Relaxed structures: YbNiAl

In YbNiAl, one Yb atom in 9 was replaced by Sc or Dy. All runs used one cell of 27 atoms, in which the atoms and the lattice relaxed.

YbNiAl (P31m), relaxed in PBEsol (VASP) (doubtful):
{"group": "P31m", "cell": {"a": 6.596, "c": 4.103}, "sites": [["Al", "3c", 0, 0.7638, 0.5], ["Ni", "1a", 0, 0, 0], ["Ni", "2b", "1/3", "2/3", 0.5002], ["Yb", "3c", 0, 0.4176, 0.9999]]}

YbNiAl (P31m), relaxed in GAM (VASP):
{"group": "P31m", "cell": {"a": 6.641, "c": 4.187}, "sites": [["Al", "3c", 0, 0.2323, 0.5001], ["Ni", "1a", 0, 0, 0.0001], ["Ni", "2b", "1/3", "2/3", 0.4999], ["Yb", "3c", 0, 0.5807, 0]]}

YbNiAl (started in P31m), relaxed in LDA (our DFT code) (doubtful: it relaxed to a cell whose proportions differ from the given one's by over 8%):
{"group": "P-62m", "cell": {"a": 6.723, "c": 3.787}, "sites": [["Al", "3f", 0, 0.2402, 0], ["Ni", "1b", 0, 0, 0.5], ["Ni", "2c", "1/3", "2/3", 0], ["Yb", "3g", 0, 0.583, 0.5]]}

YbNiAl (P31m), relaxed in r2SCAN (our DFT code) (doubtful: it relaxed to a cell whose proportions differ from the given one's by over 8%):
{"group": "P31m", "cell": {"a": 6.853, "c": 3.875}, "sites": [["Al", "3c", 0, 0.7626, 0.5], ["Ni", "1a", 0, 0, 0], ["Ni", "2b", "1/3", "2/3", 0.5001], ["Yb", "3c", 0, 0.4172, 0.9999]]}

YbNiAl (P31m), relaxed in HISS (our DFT code):
{"group": "P31m", "cell": {"a": 6.786, "c": 4.146}, "sites": [["Al", "3c", 0, 0.7685, 0.5], ["Ni", "1a", 0, 0, 0.0003], ["Ni", "2b", "1/3", "2/3", 0.5003], ["Yb", "3c", 0, 0.4166, 0.9997]]}

YbNiAl (P31m), relaxed in HSE06 (our DFT code):
{"group": "P31m", "cell": {"a": 6.833, "c": 4.094}, "sites": [["Al", "3c", 0, 0.233, 0.5], ["Ni", "1a", 0, 0, 0.9998], ["Ni", "2b", "1/3", "2/3", 0.4997], ["Yb", "3c", 0, 0.583, 0.0002]]}

Sc substituting for Yb in YbNiAl (P31m), 1 in 9, relaxed in PBEsol (VASP) (doubtful):
27
Lattice="6.6496 0.027 4.009 -3.3014 5.7182 4.0088 -3.3482 -5.7453 4.009" pbc="T T T"
Al -0.8 1.386 1.926
Al -0.777 -1.358 2.004
Al 1.564 -0.006 2.004
Yb -1.93 -3.347 4.011
Yb 1.388 -2.404 4.049
Yb -2.759 -0.008 4.005
Ni -0.009 0.015 4.006
Yb 3.864 -0.003 4.011
Yb 1.387 2.385 4.005
Yb -1.915 3.317 3.972
Ni -3.288 5.694 3.995
Ni -3.338 -1.917 5.939
Ni 3.329 1.932 5.939
Al -0.772 -1.37 6.047
Al 1.572 -0.017 6.047
Al -0.784 1.359 6.025
Ni -3.318 1.889 6.007
Ni 0.023 3.818 6.007
Ni -0.011 -3.813 6.093
Ni 3.308 -1.897 6.093
Sc 1.352 -2.342 8.014
Yb -2.783 -0.006 8.022
Ni -0.007 0.013 8.034
Yb 1.397 2.408 8.022
Al -0.773 -1.373 9.99
Al 1.575 -0.017 9.99
Al -0.795 1.378 10.087

Sc substituting for Yb in YbNiAl (P31m), 1 in 9, relaxed in GAM (VASP):
27
Lattice="6.6789 0.0498 4.1262 -3.2954 5.7077 4.1246 -3.3826 -5.7592 4.1262" pbc="T T T"
Al -0.788 1.365 1.981
Al -0.765 -1.331 2.058
Al 1.535 -0.003 2.058
Yb -1.949 -3.353 4.127
Yb -2.777 -0.022 4.125
Ni -0.01 0.018 4.128
Yb 3.878 0.011 4.127
Yb 1.407 2.394 4.125
Yb -1.907 3.303 4.077
Yb 1.388 -2.403 4.171
Ni -3.318 -1.929 6.135
Ni 3.329 1.909 6.135
Ni -0.053 -3.845 6.248
Ni 3.357 -1.877 6.248
Al -0.753 -1.353 6.24
Al 1.548 -0.024 6.24
Al -0.773 1.339 6.196
Ni -3.324 1.884 6.181
Ni 0.031 3.821 6.181
Sc 1.361 -2.358 8.254
Yb -2.808 -0.022 8.251
Ni -0.029 0.049 8.271
Yb 1.423 2.421 8.251
Al -0.766 -1.352 10.27
Al 1.554 -0.013 10.27
Al -0.789 1.366 10.384
Ni 0.01 -0.017 12.356

Sc substituting for Yb in YbNiAl (P31m), 1 in 9, relaxed in LDA (our DFT code) (doubtful: it relaxed to a cell whose proportions differ from the given one's by over 8%):
27
Lattice="6.7167 0.0064 3.7572 -3.3535 5.8085 3.7583 -3.3639 -5.8136 3.7572" pbc="T T T"
Al -0.818 1.418 1.82
Al -0.803 -1.399 1.884
Al 1.613 -0.004 1.884
Yb -2.797 0.005 3.748
Ni -0.008 0.013 3.748
Yb 1.394 2.425 3.748
Yb -1.949 3.375 3.741
Yb -1.946 -3.395 3.763
Yb 1.402 -2.429 3.779
Yb 3.913 -0.012 3.763
Ni -3.334 5.775 3.755
Ni -3.399 -1.944 5.575
Al -0.797 -1.398 5.648
Al 1.609 -0.009 5.648
Al -0.804 1.393 5.643
Ni -3.352 1.933 5.636
Ni 3.383 1.971 5.575
Ni 0.002 3.869 5.636
Ni 0.028 -3.842 5.697
Ni 3.314 -1.945 5.697
Sc 1.375 -2.381 7.511
Yb -2.804 0.002 7.521
Ni 0.008 -0.014 7.525
Yb 1.4 2.429 7.521
Al -0.798 -1.408 9.376
Al 1.618 -0.013 9.376
Al -0.814 1.409 9.446

Sc substituting for Yb in YbNiAl (P31m), 1 in 9, relaxed in r2SCAN (our DFT code):
27
Lattice="6.8474 0.0074 3.8402 -3.418 5.9201 3.8413 -3.4302 -5.9263 3.8402" pbc="T T T"
Al -0.809 -1.41 1.924
Al 1.626 -0.004 1.924
Al -0.825 1.43 1.859
Yb -1.987 -3.457 3.845
Yb -2.854 0 3.832
Ni -0.006 0.011 3.831
Yb 3.988 -0.008 3.845
Yb 1.427 2.472 3.832
Yb -1.984 3.437 3.824
Ni -3.396 5.883 3.838
Yb 1.429 -2.476 3.861
Ni -3.477 -1.986 5.697
Ni 3.458 2.018 5.697
Ni 0.036 -3.907 5.825
Ni 3.366 -1.985 5.825
Al -0.8 -1.411 5.776
Al 1.622 -0.013 5.776
Al -0.809 1.4 5.767
Ni -3.414 1.97 5.76
Ni 0.001 3.942 5.76
Sc 1.399 -2.423 7.678
Yb -2.859 0.002 7.687
Ni 0.009 -0.015 7.692
Yb 1.428 2.477 7.687
Al -0.802 -1.42 9.583
Al 1.63 -0.015 9.583
Al -0.821 1.422 9.657

Sc substituting for Yb in YbNiAl (P31m), 1 in 9, relaxed in HISS (our DFT code):
27
Lattice="6.8483 0.0139 4.0195 -3.417 5.9184 4.0275 -3.4362 -5.9239 4.0195" pbc="T T T"
Al -0.811 1.404 1.932
Al -0.779 -1.376 2.017
Al 1.581 -0.014 2.017
Yb -1.98 -3.447 4.033
Yb 1.431 -2.478 4.029
Yb -2.858 -0.019 4.009
Ni -0.002 0.003 4.015
Yb 3.975 -0.008 4.033
Yb 1.446 2.466 4.009
Yb -1.987 3.441 4.015
Ni -3.393 5.876 4.021
Ni -3.601 -2.01 5.933
Ni 3.542 2.114 5.933
Al -0.777 1.346 6.036
Ni -3.383 1.981 6.032
Ni -0.024 3.92 6.032
Ni 0.139 -3.813 6.134
Ni 3.233 -2.027 6.134
Al -0.769 -1.392 6.054
Al 1.59 -0.03 6.054
Sc 1.366 -2.365 8.044
Ni 0.016 -0.029 8.049
Yb -2.867 -0.003 8.052
Yb 1.436 2.481 8.052
Al -0.785 -1.379 10.026
Al 1.587 -0.009 10.026
Al -0.803 1.391 10.136

Sc substituting for Yb in YbNiAl (P31m), 1 in 9, relaxed in HSE06 (our DFT code) (doubtful: it relaxed to a cell whose proportions differ from the given one's by over 8%):
27
Lattice="6.9801 0.0237 3.8802 -3.473 6.0153 3.8859 -3.5106 -6.0331 3.8802" pbc="T T T"
Al -0.84 1.455 1.85
Al -0.8 -1.424 1.943
Al 1.633 -0.019 1.943
Yb -2.017 -3.512 3.895
Yb 1.459 -2.527 3.895
Yb -2.91 -0.013 3.865
Ni -0.009 0.015 3.862
Yb 4.051 -0.009 3.895
Yb 1.466 2.514 3.865
Yb -2.015 3.49 3.869
Ni -3.45 5.975 3.878
Ni -3.638 -2.039 5.721
Ni 3.585 2.131 5.721
Al -0.782 -1.427 5.845
Al 1.627 -0.037 5.845
Al -0.807 1.398 5.825
Ni -3.465 2.002 5.821
Ni -0.001 4.002 5.821
Al 2.64 -4.573 5.908
Ni 0.096 -3.904 5.926
Ni 3.333 -2.035 5.926
Sc 1.409 -2.441 7.766
Yb -2.918 -0.007 7.772
Ni 0.005 -0.008 7.789
Yb 1.465 2.524 7.772
Al -0.806 -1.437 9.679
Al 1.647 -0.021 9.679
